Relaxed structures: PtO2

In a sheet of PtO2, every Pt atom was replaced by Sn, Hf, Ir or Pb. Each began in the structure of PtO2, and the atoms and the in-plane lattice relaxed within its symmetry.

A sheet of IrO2, relaxed in PBE (VASP):
3
Lattice="3.1521 0 0 -1.576 2.7298 0 0 0 14.9041" pbc="T T F"
O 1.576 0.91 6.55
Ir 0 0 7.452
O 0 1.82 8.355

A sheet of PbO2, relaxed in PBE (VASP):
3
Lattice="3.4163 0 0 -1.7081 2.9586 0 0 0 15.0436" pbc="T T F"
O 1.708 0.986 6.458
Pb 0 0 7.522
O 0 1.972 8.586

A sheet of HfO2, held on the lattice of PtO2, relaxed in PBE (VASP):
3
Lattice="3.1524 0 0 -1.5762 2.7301 0 0 0 14.8768" pbc="T T F"
O 1.576 0.91 6.433
Hf 0 0 7.438
O 0 1.82 8.444
